Relaxed structures: TaTi2NbO8

In TaTi2NbO8, every Nb atom was replaced by V, Ru or Ir. Each began in the structure of TaTi2NbO8, and the atoms and the lattice relaxed within its symmetry.

TaTi2VO8 (Pmmm), spin-polarized, relaxed in PBEsol (VASP):
{"group": "Pmmm", "cell": {"a": 2.962, "b": 6.536, "c": 6.589}, "sites": [["O", "2o", 0.5, 0.1944, 0], ["O", "2p", 0.5, 0.3014, 0.5], ["O", "2q", 0, 0, 0.3006], ["O", "2r", 0, 0.5, 0.1986], ["Ta", "1d", 0.5, 0, 0.5], ["Ti", "1a", 0, 0, 0], ["Ti", "1g", 0, 0.5, 0.5], ["V", "1f", 0.5, 0.5, 0]]}

TaTi2RuO8 (Pmmm), spin-polarized, relaxed in PBEsol (VASP):
{"group": "Pmmm", "cell": {"a": 2.991, "b": 6.534, "c": 6.616}, "sites": [["O", "2o", 0.5, 0.1916, 0], ["O", "2p", 0.5, 0.3017, 0.5], ["O", "2q", 0, 0, 0.3031], ["O", "2r", 0, 0.5, 0.2053], ["Ru", "1f", 0.5, 0.5, 0], ["Ta", "1d", 0.5, 0, 0.5], ["Ti", "1a", 0, 0, 0], ["Ti", "1g", 0, 0.5, 0.5]]}

TaTi2IrO8 (Pmmm), relaxed in PBEsol (VASP):
{"group": "Pmmm", "cell": {"a": 3.044, "b": 6.502, "c": 6.562}, "sites": [["Ir", "1f", 0.5, 0.5, 0], ["O", "2o", 0.5, 0.191, 0], ["O", "2p", 0.5, 0.3028, 0.5], ["O", "2q", 0, 0, 0.3047], ["O", "2r", 0, 0.5, 0.2028], ["Ta", "1d", 0.5, 0, 0.5], ["Ti", "1a", 0, 0, 0], ["Ti", "1g", 0, 0.5, 0.5]]}

TaTi2VO8 (Pmmm), held on the lattice of TaTi2NbO8, spin-polarized, relaxed in r2SCAN (VASP):
{"group": "Pmmm", "cell": {"a": 3.017, "b": 6.616, "c": 6.743}, "sites": [["O", "2o", 0.5, 0.1894, 0], ["O", "2p", 0.5, 0.3005, 0.5], ["O", "2q", 0, 0, 0.3064], ["O", "2r", 0, 0.5, 0.2031], ["Ta", "1d", 0.5, 0, 0.5], ["Ti", "1a", 0, 0, 0], ["Ti", "1g", 0, 0.5, 0.5], ["V", "1f", 0.5, 0.5, 0]]}

TaTi2VO8 (Pmmm), held on the lattice of TaTi2NbO8, spin-polarized, relaxed in PBEsol (VASP):
{"group": "Pmmm", "cell": {"a": 2.967, "b": 6.621, "c": 6.751}, "sites": [["O", "2o", 0.5, 0.1926, 0], ["O", "2p", 0.5, 0.3012, 0.5], ["O", "2q", 0, 0, 0.3026], ["O", "2r", 0, 0.5, 0.1969], ["Ta", "1d", 0.5, 0, 0.5], ["Ti", "1a", 0, 0, 0], ["Ti", "1g", 0, 0.5, 0.5], ["V", "1f", 0.5, 0.5, 0]]}
